Computed properties of TiPdGeSi (Pmn21)

This crystal was modelled from TiNiGeSi (Pmn21; itself made from NiSi by substitution) by replacing Ni by Pd.

Method
r2SCAN: meta-GGA DFT (VASP), gave the structure
PBEsol: plane-wave DFT (GPAW), relaxed for itself
MACE-MPA-0: machine-learned potential, relaxed for itself
optPBE-vdW: plane-wave DFT (VASP), relaxed for itself

Computing times, on virtual CPUs of a shared AMD EPYC server
Method | k-points | One run
r2SCAN (VASP) | 9×6×7 | not given
r2SCAN (GPAW) | 9×6×7 | 4.8 min on 8 CPUs
PBEsol (GPAW) | 9×6×7 | 2 min on 6 CPUs
optPBE-vdW (VASP) | 9×6×7 | not given
MACE-MPA-0 | n/a | under 1 s on 1 CPU
One run is the wall time to compute the 8-atom cell from scratch, at fixed geometry with those k-points, plus any analysis of its bands, orbitals and charges, which differs between methods.

optPBE-vdW is a nonlocal van der Waals functional whose exchange was fitted to molecular dimers. The density of states is a broadened average over interpolated bands, and can be 20% or more from the value at the Fermi level itself.

Properties
Property | r2SCAN | PBEsol | MACE-MPA-0 | optPBE-vdW
Formation energy (eV/atom) | −0.409 | −0.503 | −0.432 | −0.362
Volume per atom (Å³) | 15.16 | 14.84 | 14.89 | 15.73
Density of states at E_F (states/eV per atom) | 0.31 | 0.35 | n/a | 0.36

It has no band gap in r2SCAN, and the states at the Fermi level are mainly Ti d.

Stability
At 0 K, MACE-MPA-0 finds it unstable against strain.

Structure
The crystal is orthorhombic (Pmn21). Its primitive cell in POSCAR format:
TiPdGeSi
1.0
3.9486 0 0
0 5.9737 0
0 0 5.14
Si Ti Pd Ge
2 2 2 2
Direct
0 0.8342 0.3511
0.5 0.1658 0.8511
0 0.4003 0.6462
0.5 0.5997 0.1462
0.5 0.0912 0.3504
0 0.9088 0.8504
0.5 0.6877 0.6523
0 0.3123 0.1523